Relaxed structures: HfB2

A uniaxial stress strained HfB2 along [0001]. Positive strain is tensile. The atoms and the rest of the lattice relaxed, so that the only stress is the imposed one.

HfB2 (P6/mmm), relaxed in TPSS (VASP):
{"group": "P6/mmm", "cell": {"a": 3.134, "c": 3.465}, "sites": [["B", "2d", "1/3", "2/3", 0.5], ["Hf", "1a", 0, 0, 0]]}

HfB2 (P6/mmm), +1% uniaxial strain along [0001], relaxed in r2SCAN (VASP):
{"group": "P6/mmm", "cell": {"a": 3.128, "c": 3.513}, "sites": [["B", "2d", "1/3", "2/3", 0.5], ["Hf", "1a", 0, 0, 0]]}

HfB2 (P6/mmm), +1% uniaxial strain along [0001], relaxed in PBEsol (VASP):
{"group": "P6/mmm", "cell": {"a": 3.12, "c": 3.484}, "sites": [["B", "2d", "1/3", "2/3", 0.5], ["Hf", "1a", 0, 0, 0]]}

HfB2 (P6/mmm), +1% uniaxial strain along [0001], relaxed in TPSS (VASP):
{"group": "P6/mmm", "cell": {"a": 3.128, "c": 3.499}, "sites": [["B", "2d", "1/3", "2/3", 0.5], ["Hf", "1a", 0, 0, 0]]}

HfB2 (P6/mmm), +1% uniaxial strain along [0001], relaxed in AM05 (SIESTA):
{"group": "P6/mmm", "cell": {"a": 3.127, "c": 3.475}, "sites": [["B", "2d", "1/3", "2/3", 0.5], ["Hf", "1a", 0, 0, 0]]}

HfB2 (P6/mmm), +2% uniaxial strain along [0001], relaxed in r2SCAN (VASP):
{"group": "P6/mmm", "cell": {"a": 3.123, "c": 3.548}, "sites": [["B", "2d", "1/3", "2/3", 0.5], ["Hf", "1a", 0, 0, 0]]}

HfB2 (P6/mmm), +2% uniaxial strain along [0001], relaxed in PBEsol (VASP):
{"group": "P6/mmm", "cell": {"a": 3.115, "c": 3.519}, "sites": [["B", "2d", "1/3", "2/3", 0.5], ["Hf", "1a", 0, 0, 0]]}

HfB2 (P6/mmm), +2% uniaxial strain along [0001], relaxed in TPSS (VASP):
{"group": "P6/mmm", "cell": {"a": 3.123, "c": 3.534}, "sites": [["B", "2d", "1/3", "2/3", 0.5], ["Hf", "1a", 0, 0, 0]]}

HfB2 (P6/mmm), +2% uniaxial strain along [0001], relaxed in AM05 (SIESTA):
{"group": "P6/mmm", "cell": {"a": 3.121, "c": 3.509}, "sites": [["B", "2d", "1/3", "2/3", 0.5], ["Hf", "1a", 0, 0, 0]]}

HfB2 (P6/mmm), +3% uniaxial strain along [0001], relaxed in r2SCAN (VASP):
{"group": "P6/mmm", "cell": {"a": 3.118, "c": 3.583}, "sites": [["B", "2d", "1/3", "2/3", 0.5], ["Hf", "1a", 0, 0, 0]]}

HfB2 (P6/mmm), +3% uniaxial strain along [0001], relaxed in LDA (GPAW):
{"group": "P6/mmm", "cell": {"a": 3.087, "c": 3.533}, "sites": [["B", "2d", "1/3", "2/3", 0.5], ["Hf", "1a", 0, 0, 0]]}

HfB2 (P6/mmm), +3% uniaxial strain along [0001], relaxed in TPSS (VASP):
{"group": "P6/mmm", "cell": {"a": 3.118, "c": 3.569}, "sites": [["B", "2d", "1/3", "2/3", 0.5], ["Hf", "1a", 0, 0, 0]]}

HfB2 (P6/mmm), +3% uniaxial strain along [0001], relaxed in AM05 (SIESTA):
{"group": "P6/mmm", "cell": {"a": 3.116, "c": 3.544}, "sites": [["B", "2d", "1/3", "2/3", 0.5], ["Hf", "1a", 0, 0, 0]]}

HfB2 (P6/mmm), +3% uniaxial strain along [0001], other dimensions held, relaxed in r2SCAN (VASP):
{"group": "P6/mmm", "cell": {"a": 3.133, "c": 3.583}, "sites": [["B", "2d", "1/3", "2/3", 0.5], ["Hf", "1a", 0, 0, 0]]}

HfB2 (P6/mmm), +3% uniaxial strain along [0001], other dimensions held, relaxed in TPSS (VASP):
{"group": "P6/mmm", "cell": {"a": 3.134, "c": 3.569}, "sites": [["B", "2d", "1/3", "2/3", 0.5], ["Hf", "1a", 0, 0, 0]]}

HfB2 (P6/mmm), +3% uniaxial strain along [0001], other dimensions held, relaxed in AM05 (SIESTA):
{"group": "P6/mmm", "cell": {"a": 3.133, "c": 3.544}, "sites": [["B", "2d", "1/3", "2/3", 0.5], ["Hf", "1a", 0, 0, 0]]}
